Relaxed structures: Si2GeO6

In Si2GeO6, every Ge atom was replaced by C, Ti or Sn. Each began in the structure of Si2GeO6, and the atoms and the lattice relaxed within its symmetry.

TiSi2O6 (C222), held on the lattice of Si2GeO6, relaxed in PBE (VASP):
{"group": "C222", "cell": {"a": 5.167, "b": 9.103, "c": 5.7}, "sites": [["O", "4g", 0, 0.2188, 0], ["O", "8l", 0.2126, 0.3934, 0.3208], ["Si", "4k", 0.25, 0.25, 0.1585], ["Ti", "2c", 0, 0.5, 0.5]]}
